Relaxed structures: SrZnCl4

In SrZnCl4, a fraction x of the Sr atoms was replaced by Ca. Every composition used one cell of 12 atoms with 2 of these sites, and the atoms and the lattice relaxed.

SrZnCl4 (I41/a), relaxed in PBEsol (VASP):
{"group": "I4_1/a", "origin": 2, "cell": {"a": 6.44, "c": 14.258}, "sites": [["Cl", "16f", 0.1573, 0.4917, 0.2925], ["Sr", "4a", 0, 0.25, 0.125], ["Zn", "4b", 0, 0.25, 0.625]]}

SrZnCl4 (I41/a), relaxed in MS0 (VASP):
{"group": "I4_1/a", "origin": 2, "cell": {"a": 6.531, "c": 14.49}, "sites": [["Cl", "16f", 0.1549, 0.4912, 0.2941], ["Sr", "4a", 0, 0.25, 0.125], ["Zn", "4b", 0, 0.25, 0.625]]}

SrZnCl4 (I41/a), relaxed in PBEsol+D3(BJ) (SIESTA):
{"group": "I4_1/a", "origin": 2, "cell": {"a": 6.397, "c": 13.99}, "sites": [["Cl", "16f", 0.1675, 0.497, 0.2882], ["Sr", "4a", 0, 0.25, 0.125], ["Zn", "4b", 0, 0.25, 0.625]]}

SrCaZn2Cl8 (I-4), relaxed in PBEsol (VASP):
{"group": "I-4", "cell": {"a": 6.361, "c": 14.027}, "sites": [["Ca", "2d", 0, 0.5, 0.75], ["Cl", "8g", 0.1569, 0.7393, 0.5853], ["Cl", "8g", 0.1668, 0.2359, 0.1704], ["Sr", "2a", 0, 0, 0], ["Zn", "2b", 0, 0, 0.5], ["Zn", "2c", 0, 0.5, 0.25]]}

SrCaZn2Cl8 (I-4), relaxed in MS0 (VASP):
{"group": "I-4", "cell": {"a": 6.445, "c": 14.284}, "sites": [["Ca", "2d", 0, 0.5, 0.75], ["Cl", "8g", 0.1548, 0.739, 0.5836], ["Cl", "8g", 0.165, 0.2356, 0.172], ["Sr", "2a", 0, 0, 0], ["Zn", "2b", 0, 0, 0.5], ["Zn", "2c", 0, 0.5, 0.25]]}

SrCaZn2Cl8 (I-4), relaxed in PBEsol+D3(BJ) (SIESTA):
{"group": "I-4", "cell": {"a": 6.319, "c": 13.77}, "sites": [["Ca", "2d", 0, 0.5, 0.75], ["Cl", "8g", 0.1662, 0.744, 0.5896], ["Cl", "8g", 0.1758, 0.2404, 0.1663], ["Sr", "2a", 0, 0, 0], ["Zn", "2b", 0, 0, 0.5], ["Zn", "2c", 0, 0.5, 0.25]]}

CaZnCl4 (I41/a), relaxed in PBEsol (VASP):
{"group": "I4_1/a", "origin": 2, "cell": {"a": 6.286, "c": 13.769}, "sites": [["Ca", "4a", 0, 0.25, 0.125], ["Cl", "16f", 0.1668, 0.4839, 0.2924], ["Zn", "4b", 0, 0.25, 0.625]]}

CaZnCl4 (I41/a), relaxed in PBEsol+D3(BJ) (SIESTA):
{"group": "I4_1/a", "origin": 2, "cell": {"a": 6.247, "c": 13.51}, "sites": [["Ca", "4a", 0, 0.25, 0.125], ["Cl", "16f", 0.1748, 0.4877, 0.2883], ["Zn", "4b", 0, 0.25, 0.625]]}
